Relaxed structures: InCrO2Cl2

In InCrO2Cl2, one Cr atom in 4 was replaced by V, Zn or Sn. All runs used one cell of 24 atoms, in which the atoms and the lattice relaxed.

InCrO2Cl2 (Pmm2), spin-polarized, relaxed in rev-vdW-DF2 (VASP):
{"group": "Pmm2", "cell": {"a": 3.371, "b": 3.962, "c": 7.959}, "sites": [["Cl", "1b", 0, 0.5, 0.6753], ["Cl", "1c", 0.5, 0, 0.3551], ["Cr", "1d", 0.5, 0.5, 0.8806], ["In", "1a", 0, 0, 0.1213], ["O", "1b", 0, 0.5, 0.0319], ["O", "1c", 0.5, 0, 0.9357]]}

V substituting for Cr in InCrO2Cl2 (Pmm2), 1 in 4, spin-polarized, relaxed in rev-vdW-DF2 (VASP):
{"group": "Fmm2", "cell": {"a": 7.872, "b": 13.582, "c": 15.956}, "sites": [["Cl", "8b", 0.25, 0.25, 0.4468], ["Cl", "8c", 0, 0.1246, 0.7876], ["Cl", "8c", 0, 0.1274, 0.2878], ["Cl", "8d", 0.2497, 0, 0.9483], ["Cr", "4a", 0, 0, 0.6856], ["Cr", "8c", 0, 0.249, 0.6846], ["In", "16e", 0.2496, 0.1259, 0.0635], ["O", "8b", 0.25, 0.25, 0.1569], ["O", "8c", 0, 0.1236, 0.6093], ["O", "8c", 0, 0.1297, 0.1083], ["O", "8d", 0.2423, 0, 0.1573], ["V", "4a", 0, 0, 0.1867]]}

Zn substituting for Cr in InCrO2Cl2 (Pmm2), 1 in 4, spin-polarized, relaxed in rev-vdW-DF2 (VASP):
{"group": "Fmm2", "cell": {"a": 7.816, "b": 13.664, "c": 16.024}, "sites": [["Cl", "8b", 0.25, 0.25, 0.1981], ["Cl", "8c", 0, 0.1204, 0.5344], ["Cl", "8c", 0, 0.1348, 0.0402], ["Cl", "8d", 0.2456, 0, 0.6981], ["Cr", "4a", 0, 0, 0.4317], ["Cr", "8c", 0, 0.2484, 0.4355], ["In", "16e", 0.2473, 0.1253, 0.8134], ["O", "8b", 0.25, 0.25, 0.4092], ["O", "8c", 0, 0.1263, 0.3586], ["O", "8c", 0, 0.1399, 0.8572], ["O", "8d", 0.2407, 0, 0.4026], ["Zn", "4a", 0, 0, 0.9468]]}

Sn substituting for Cr in InCrO2Cl2 (Pmm2), 1 in 4, spin-polarized, relaxed in rev-vdW-DF2 (VASP):
{"group": "Fmm2", "cell": {"a": 7.972, "b": 13.897, "c": 16.161}, "sites": [["Cl", "8b", 0.25, 0.25, 0.2001], ["Cl", "8c", 0, 0.1163, 0.5297], ["Cl", "8c", 0, 0.1552, 0.0468], ["Cl", "8d", 0.2379, 0, 0.7017], ["Cr", "4a", 0, 0, 0.4266], ["Cr", "8c", 0, 0.2452, 0.4327], ["In", "16e", 0.2474, 0.1273, 0.8144], ["O", "8b", 0.25, 0.25, 0.4062], ["O", "8c", 0, 0.1261, 0.3547], ["O", "8c", 0, 0.1375, 0.8605], ["O", "8d", 0.239, 0, 0.3994], ["Sn", "4a", 0, 0, 0.9524]]}
